Relaxed structures: HfZrAsP

In HfZrAsP, a fraction x of the P atoms was replaced by N. Every composition used one cell of 12 atoms with 3 of these sites, and the atoms and the lattice relaxed.

HfZrAsP (R3m), relaxed in r2SCAN+SOC (our DFT code):
{"group": "R3m", "cell": {"a": 3.703, "c": 19.302}, "sites": [["As", "3a", 0, 0, 0.5771], ["Hf", "3a", 0, 0, 0.9997], ["P", "3a", 0, 0, 0.4059], ["Zr", "3a", 0, 0, 0.8166]]}

HfZrAsP (R3m), relaxed in HSE06 (our DFT code):
{"group": "R3m", "cell": {"a": 3.692, "c": 19.256}, "sites": [["As", "3a", 0, 0, 0.5765], ["Hf", "3a", 0, 0, 0.9998], ["P", "3a", 0, 0, 0.4065], ["Zr", "3a", 0, 0, 0.8165]]}

Hf3Zr3As3P2N (Cm), relaxed in PBEsol (our DFT code):
{"group": "Cm", "cell": {"a": 6.223, "b": 10.772, "c": 6.588, "beta": 108.44}, "sites": [["As", "2a", 0.2516, 0, 0.7382], ["As", "4b", 0.2396, 0.3313, 0.7245], ["Hf", "2a", 0.1962, 0.5, 0.0118], ["Hf", "4b", 0.1577, 0.1559, 0.0131], ["N", "2a", 0.0696, 0, 0.2073], ["P", "4b", 0.0727, 0.334, 0.2196], ["Zr", "2a", 0.4591, 0, 0.4403], ["Zr", "4b", 0.4908, 0.344, 0.441]]}

Hf3Zr3As3P2N (Cm), relaxed in N12 (VASP):
{"group": "Cm", "cell": {"a": 6.155, "b": 10.651, "c": 6.546, "beta": 108.34}, "sites": [["As", "2a", 0.2524, 0, 0.7386], ["As", "4b", 0.2393, 0.331, 0.7248], ["Hf", "2a", 0.195, 0.5, 0.0118], ["Hf", "4b", 0.1584, 0.1566, 0.0129], ["N", "2a", 0.0696, 0, 0.2072], ["P", "4b", 0.0726, 0.334, 0.2198], ["Zr", "2a", 0.4605, 0, 0.44], ["Zr", "4b", 0.4898, 0.3433, 0.4405]]}

Hf3Zr3As3P2N (Cm), relaxed in r2SCAN+SOC (our DFT code):
{"group": "Cm", "cell": {"a": 6.285, "b": 10.884, "c": 6.634, "beta": 108.47}, "sites": [["As", "2a", 0.2501, 0, 0.7372], ["As", "4b", 0.241, 0.3318, 0.7273], ["Hf", "2a", 0.1956, 0.5, 0.0119], ["Hf", "4b", 0.1581, 0.1559, 0.013], ["N", "2a", 0.0666, 0, 0.1989], ["P", "4b", 0.0722, 0.3338, 0.2177], ["Zr", "2a", 0.4628, 0, 0.4428], ["Zr", "4b", 0.4901, 0.3425, 0.4433]]}

Hf3Zr3As3P2N (Cm), relaxed in HSE06 (our DFT code):
{"group": "Cm", "cell": {"a": 6.267, "b": 10.849, "c": 6.619, "beta": 108.48}, "sites": [["As", "2a", 0.2501, 0, 0.7366], ["As", "4b", 0.2402, 0.3318, 0.725], ["Hf", "2a", 0.1954, 0.5, 0.012], ["Hf", "4b", 0.1582, 0.1561, 0.0132], ["N", "2a", 0.0678, 0, 0.2027], ["P", "4b", 0.0728, 0.3339, 0.2196], ["Zr", "2a", 0.4612, 0, 0.4419], ["Zr", "4b", 0.4904, 0.3431, 0.4425]]}

Hf3Zr3As3PN2 (Cm), relaxed in PBEsol (our DFT code):
{"group": "Cm", "cell": {"a": 6.044, "b": 10.47, "c": 6.505, "beta": 108.08}, "sites": [["As", "2a", 0.2641, 0.5, 0.2794], ["As", "4b", 0.2528, 0.1637, 0.2668], ["Hf", "2a", 0.3494, 0, 0.9769], ["Hf", "4b", 0.3142, 0.3232, 0.9767], ["N", "4b", 0.4302, 0.1672, 0.7918], ["P", "2a", 0.4278, 0.5, 0.7792], ["Zr", "2a", 0.0027, 0.5, 0.5671], ["Zr", "4b", 0.0318, 0.1771, 0.5666]]}

HfZrAsN (R3m), relaxed in r2SCAN (our DFT code):
{"group": "R3m", "cell": {"a": 3.427, "c": 18.391}, "sites": [["As", "3a", 0, 0, 0.423], ["Hf", "3a", 0, 0, 0.9887], ["N", "3a", 0, 0, 0.5988], ["Zr", "3a", 0, 0, 0.1902]]}

HfZrAsN (R3m), relaxed in PBEsol (our DFT code):
{"group": "R3m", "cell": {"a": 3.385, "c": 18.363}, "sites": [["As", "3a", 0, 0, 0.5764], ["Hf", "3a", 0, 0, 0.0111], ["N", "3a", 0, 0, 0.4032], ["Zr", "3a", 0, 0, 0.8085]]}

HfZrAsN (R3m), relaxed in N12 (VASP):
{"group": "R3m", "cell": {"a": 3.355, "c": 18.307}, "sites": [["As", "3a", 0, 0, 0.4234], ["Hf", "3a", 0, 0, 0.9894], ["N", "3a", 0, 0, 0.5968], ["Zr", "3a", 0, 0, 0.1911]]}

HfZrAsN (R3m), relaxed in r2SCAN+SOC (our DFT code):
{"group": "R3m", "cell": {"a": 3.426, "c": 18.387}, "sites": [["As", "3a", 0, 0, 0.423], ["Hf", "3a", 0, 0, 0.9887], ["N", "3a", 0, 0, 0.5988], ["Zr", "3a", 0, 0, 0.1902]]}

HfZrAsN (R3m), relaxed in HSE06 (our DFT code):
{"group": "R3m", "cell": {"a": 3.414, "c": 18.368}, "sites": [["As", "3a", 0, 0, 0.4235], ["Hf", "3a", 0, 0, 0.9887], ["N", "3a", 0, 0, 0.598], ["Zr", "3a", 0, 0, 0.1905]]}
